Relaxed structures: SnPt2S6

Biaxial strain was applied to SnPt2S6 in the (0001) plane. Positive strain is tensile. Indices refer to the conventional cell of the ordered crystal (P-3m1). The atoms and the rest of the lattice relaxed, so that the only stress is the imposed one.

SnPt2S6 (P-3m1), -2% biaxial strain in the (0001) plane, relaxed in PBE+D3(BJ) (VASP):
{"group": "P-3m1", "cell": {"a": 3.529, "c": 15.798}, "sites": [["Pt", "2c", 0, 0, 0.3485], ["S", "2d", "1/3", "2/3", 0.0966], ["S", "2d", "1/3", "2/3", 0.4261], ["S", "2d", "1/3", "2/3", 0.7302], ["Sn", "1a", 0, 0, 0]]}

SnPt2S6 (P-3m1), -1% biaxial strain in the (0001) plane, relaxed in PBE+D3(BJ) (VASP):
{"group": "P-3m1", "cell": {"a": 3.565, "c": 15.549}, "sites": [["Pt", "2c", 0, 0, 0.3489], ["S", "2d", "1/3", "2/3", 0.0974], ["S", "2d", "1/3", "2/3", 0.4265], ["S", "2d", "1/3", "2/3", 0.7297], ["Sn", "1a", 0, 0, 0]]}

SnPt2S6 (P-3m1), +1% biaxial strain in the (0001) plane, relaxed in PBE+D3(BJ) (VASP):
{"group": "P-3m1", "cell": {"a": 3.637, "c": 15.091}, "sites": [["Pt", "2c", 0, 0, 0.3487], ["S", "2d", "1/3", "2/3", 0.0986], ["S", "2d", "1/3", "2/3", 0.4262], ["S", "2d", "1/3", "2/3", 0.7295], ["Sn", "1a", 0, 0, 0]]}

SnPt2S6 (P-3m1), +2% biaxial strain in the (0001) plane, relaxed in PBE+D3(BJ) (VASP):
{"group": "P-3m1", "cell": {"a": 3.673, "c": 14.862}, "sites": [["Pt", "2c", 0, 0, 0.3483], ["S", "2d", "1/3", "2/3", 0.0993], ["S", "2d", "1/3", "2/3", 0.4259], ["S", "2d", "1/3", "2/3", 0.7296], ["Sn", "1a", 0, 0, 0]]}

SnPt2S6 (P-3m1), +2% biaxial strain in the (0001) plane, other dimensions held, relaxed in PBE+D3(BJ) (VASP):
{"group": "P-3m1", "cell": {"a": 3.673, "c": 15.322}, "sites": [["Pt", "2c", 0, 0, 0.3495], ["S", "2d", "1/3", "2/3", 0.0966], ["S", "2d", "1/3", "2/3", 0.425], ["S", "2d", "1/3", "2/3", 0.7265], ["Sn", "1a", 0, 0, 0]]}
